Relaxed structures: Zn3SSe2

In Zn3SSe2, a fraction x of the Se atoms was replaced by Te. Every composition used one cell of 12 atoms with 4 of these sites, and the atoms and the lattice relaxed.

Zn3SSe2 (Cc), relaxed in HSE06 (VASP):
{"group": "Cc", "cell": {"a": 6.865, "b": 11.896, "c": 6.863, "beta": 109.43}, "sites": [["S", "4a", 0.1174, 0.0814, 0.3659], ["Se", "4a", 0.1171, 0.248, 0.8666], ["Se", "4a", 0.1181, 0.416, 0.3665], ["Zn", "4a", 0.4814, 0.0835, 0.4867], ["Zn", "4a", 0.4962, 0.2565, 0.9871], ["Zn", "4a", 0.4996, 0.4224, 0.4998]]}

Zn3SSe2 (Cc), relaxed in PBEsol (GPAW):
{"group": "Cc", "cell": {"a": 6.781, "b": 11.748, "c": 6.778, "beta": 109.44}, "sites": [["S", "4a", 0.1173, 0.0813, 0.3658], ["Se", "4a", 0.1171, 0.2479, 0.8667], ["Se", "4a", 0.1182, 0.4159, 0.3666], ["Zn", "4a", 0.4809, 0.0834, 0.4864], ["Zn", "4a", 0.4964, 0.257, 0.987], ["Zn", "4a", 0.4999, 0.4226, 0.5003]]}

Zn6S2TeSe3 (P1), relaxed in HSE06 (VASP):
12
Lattice="3.478 -6.0289 0.0024 3.4776 6.0287 0.0026 -2.3104 0.0002 6.5531" pbc="T T T"
Zn 3.629 -1.118 0.063
Zn 3.527 3.203 0.058
Se 2.353 -3.05 0.88
S 5.828 -0.972 0.888
Te 2.353 1.013 0.87
Zn 2.325 5.097 3.279
Zn 2.322 -3.096 3.358
Zn 2.412 1.007 3.474
Se 1.191 -1.042 4.153
S 4.675 0.983 4.153
Se 1.197 3.068 4.151
Zn 1.073 -5.093 6.517

Zn6S2TeSe3 (P1), relaxed in PBEsol (GPAW):
12
Lattice="3.4345 -5.951 0.0024 3.4336 5.9504 0.0021 -2.2817 0.0001 6.4698" pbc="T T T"
Zn 3.585 -1.102 0.064
Zn 3.481 3.166 0.058
Se 2.323 -3.012 0.869
S 5.754 -0.956 0.878
Te 2.323 1.002 0.859
Zn 2.296 5.034 3.233
Zn 2.292 -3.063 3.317
Zn 2.383 0.993 3.432
Se 1.175 -1.031 4.099
S 4.617 0.967 4.1
Se 1.182 3.029 4.098
Zn 1.059 -5.03 6.43

Zn3STeSe (Cc), relaxed in HSE06 (VASP):
{"group": "Cc", "cell": {"a": 7.045, "b": 12.209, "c": 7.032, "beta": 109.36}, "sites": [["S", "4a", 0.1174, 0.081, 0.3663], ["Se", "4a", 0.1182, 0.2442, 0.8663], ["Te", "4a", 0.118, 0.4141, 0.3675], ["Zn", "4a", 0.0151, 0.0769, 0.0062], ["Zn", "4a", 0.4707, 0.0934, 0.474], ["Zn", "4a", 0.4904, 0.2654, 0.9923]]}

Zn3STeSe (Cc), relaxed in PBEsol (GPAW):
{"group": "Cc", "cell": {"a": 6.952, "b": 12.045, "c": 6.94, "beta": 109.36}, "sites": [["S", "4a", 0.1172, 0.0807, 0.3662], ["Se", "4a", 0.1183, 0.244, 0.8663], ["Te", "4a", 0.1181, 0.414, 0.3674], ["Zn", "4a", 0.0151, 0.0766, 0.0071], ["Zn", "4a", 0.4705, 0.0933, 0.4735], ["Zn", "4a", 0.4906, 0.2657, 0.9922]]}

Zn6S2Te3Se (P1), relaxed in HSE06 (VASP):
12
Lattice="3.5679 -6.1816 0.004 3.5678 6.1815 0.003 -2.3684 -0.0005 6.7155" pbc="T T T"
Zn 3.518 3.289 0.012
Zn 3.772 -1.028 0.152
Te 2.412 -3.149 0.898
S 5.987 -1.002 0.911
Te 2.404 1.081 0.896
Zn 2.296 5.215 3.32
Zn 2.427 -3.297 3.526
Zn 2.532 1.147 3.527
Te 1.228 -1.043 4.251
S 4.792 0.96 4.26
Se 1.226 3.152 4.252
Zn 1.153 -5.328 6.642

Zn6S2Te3Se (P1), relaxed in PBEsol (GPAW):
12
Lattice="3.5201 -6.0978 0.004 3.5198 6.0976 0.0027 -2.3368 -0.0007 6.6257" pbc="T T T"
Zn 3.469 3.25 0.013
Zn 3.719 -1.013 0.153
Te 2.379 -3.109 0.886
S 5.906 -0.985 0.901
Te 2.37 1.069 0.885
Zn 2.268 5.147 3.269
Zn 2.392 -3.258 3.479
Zn 2.5 1.13 3.482
Te 1.212 -1.031 4.194
S 4.728 0.942 4.202
Se 1.21 3.111 4.194
Zn 1.138 -5.258 6.549

Zn3STe2 (Cc), relaxed in HSE06 (VASP):
{"group": "Cc", "cell": {"a": 7.227, "b": 12.528, "c": 7.212, "beta": 109.31}, "sites": [["S", "4a", 0.1174, 0.0776, 0.3659], ["Te", "4a", 0.1174, 0.246, 0.8672], ["Te", "4a", 0.1186, 0.4143, 0.3672], ["Zn", "4a", 0.0019, 0.2326, 0.481], ["Zn", "4a", 0.0097, 0.0706, 0.0117], ["Zn", "4a", 0.4647, 0.0829, 0.4798]]}

Zn3STe2 (Cc), relaxed in PBEsol (GPAW):
{"group": "Cc", "cell": {"a": 7.121, "b": 12.344, "c": 7.107, "beta": 109.29}, "sites": [["S", "4a", 0.1173, 0.0771, 0.3656], ["Te", "4a", 0.1174, 0.2459, 0.8672], ["Te", "4a", 0.1188, 0.4139, 0.3672], ["Zn", "4a", 0.002, 0.2321, 0.4808], ["Zn", "4a", 0.0097, 0.0706, 0.0125], ["Zn", "4a", 0.4646, 0.0829, 0.4794]]}
